Monoclinic SrNiSn from first principles

This crystal was derived from BaNiSn (C2/m) by replacing Ba by Sr.

How was it computed?
We optimised the atoms and lattice with plane-wave r2SCAN in VASP, keeping the symmetry. For comparison we relaxed it with PBEsol (VASP) and the machine-learned potential SevenNet-0.

Computing times, on virtual CPUs of a shared Intel Xeon server
Method | k-points | One run
r2SCAN (VASP) | 9×9×7 | not given
r2SCAN (GPAW) | 9×9×7 | 11 min on 8 CPUs
PBEsol (VASP) | 9×9×7 | not given
OFR2 (VASP) | 9×9×7 | not given
SevenNet-0 | n/a | under 1 s on 1 CPU
PBEsol+DMFT (w2dynamics) | 8×6×8 | not given
One run is the wall time to compute the 6-atom cell from scratch, at fixed geometry with those k-points, plus any analysis of its bands, orbitals and charges, which differs between methods. DMFT's k-points and times are for primitive cells, which can have fewer atoms, and one run covers its bands and all the iterations of its loop.

The properties listed below are for a state with no moment on Ni. The density of states is a broadened average over interpolated bands, and can be 20% or more from the value at the Fermi level itself.

Where are the atoms?
data_SrNiSn
_symmetry_space_group_name_H-M 'C2/m'
_symmetry_Int_Tables_number 12
_cell_length_a 12.303
_cell_length_b 4.402
_cell_length_c 5.686
_cell_angle_alpha 90
_cell_angle_beta 101.3
_cell_angle_gamma 90
loop_
_atom_site_label
_atom_site_fract_x
_atom_site_fract_y
_atom_site_fract_z
Ni1 0.792 0 0.113
Sn1 0.3915 0 0.1796
Sr1 0.1155 0 0.3197

What does the calculation predict?
Property | Method and value
Formation energy (eV/atom) | r2SCAN gives −0.490, PBEsol gives −0.486, SevenNet-0 gives −0.480
Volume per atom (Å³) | r2SCAN gives 25.16, PBEsol gives 24.08, SevenNet-0 gives 25.08
Bulk modulus (GPa) | SevenNet-0 gives 43
Density of states within 0.4 eV of E_F (states/eV per atom) | r2SCAN gives 0.51, PBEsol gives 0.53

It has no band gap in r2SCAN. Dynamical mean-field theory (PBEsol+DMFT in w2dynamics; U = 8.5 eV and J = 0.93 eV on Ni d) describes the paramagnet at 600 K. Such results depend on U and J. The paramagnet is a Fermi liquid. It has a mass enhancement of 1.2 and no large unscreened d moment.

What is known of its stability?
At 0 K, SevenNet-0 finds no imaginary vibration in a supercell of 48 atoms.